Relaxed structures: In4P2AsSb

In In4P2AsSb, every In atom was replaced by Al or Ga. Each began in the structure of In4P2AsSb, and the atoms and the lattice relaxed within its symmetry.

In4P2AsSb (Amm2), relaxed in PBEsol+D3(BJ) (GPAW):
{"group": "Amm2", "cell": {"a": 4.252, "b": 8.518, "c": 12.063}, "sites": [["As", "2b", 0.5, 0, 0.9998], ["In", "2a", 0, 0, 0.1278], ["In", "2a", 0, 0, 0.6393], ["In", "4e", 0.5, 0.2413, 0.8667], ["P", "4d", 0, 0.2483, 0.25], ["Sb", "2b", 0.5, 0, 0.4996]]}

Al4P2AsSb (Amm2), relaxed in PBEsol+D3(BJ) (GPAW):
{"group": "Amm2", "cell": {"a": 3.992, "b": 7.987, "c": 11.288}, "sites": [["Al", "2a", 0, 0, 0.1277], ["Al", "2a", 0, 0, 0.641], ["Al", "4e", 0.5, 0.2404, 0.8658], ["As", "2b", 0.5, 0, 0.9997], ["P", "4d", 0, 0.2478, 0.2501], ["Sb", "2b", 0.5, 0, 0.4998]]}

Ga4P2AsSb (Amm2), relaxed in PBEsol+D3(BJ) (GPAW):
{"group": "Amm2", "cell": {"a": 3.988, "b": 7.977, "c": 11.286}, "sites": [["As", "2b", 0.5, 0, 0.9993], ["Ga", "2a", 0, 0, 0.1277], ["Ga", "2a", 0, 0, 0.6391], ["Ga", "4e", 0.5, 0.242, 0.8667], ["P", "4d", 0, 0.2489, 0.2501], ["Sb", "2b", 0.5, 0, 0.5003]]}

Ga4P2AsSb (Amm2), held on the lattice of In4P2AsSb, relaxed in PBE (our DFT code):
{"group": "Amm2", "cell": {"a": 4.368, "b": 8.749, "c": 12.397}, "sites": [["As", "2b", 0.5, 0, 0.998], ["Ga", "2a", 0, 0, 0.1269], ["Ga", "2a", 0, 0, 0.6388], ["Ga", "4e", 0.5, 0.2418, 0.8674], ["P", "4d", 0, 0.2462, 0.7503], ["Sb", "2b", 0.5, 0, 0.501]]}

Ga4P2AsSb (Amm2), held on the lattice of In4P2AsSb, relaxed in PBEsol+D3(BJ) (GPAW):
{"group": "Amm2", "cell": {"a": 4.251, "b": 8.52, "c": 12.059}, "sites": [["As", "2b", 0.5, 0, 0.9986], ["Ga", "2a", 0, 0, 0.1274], ["Ga", "2a", 0, 0, 0.6381], ["Ga", "4e", 0.5, 0.2421, 0.8676], ["P", "4d", 0, 0.248, 0.7502], ["Sb", "2b", 0.5, 0, 0.5005]]}
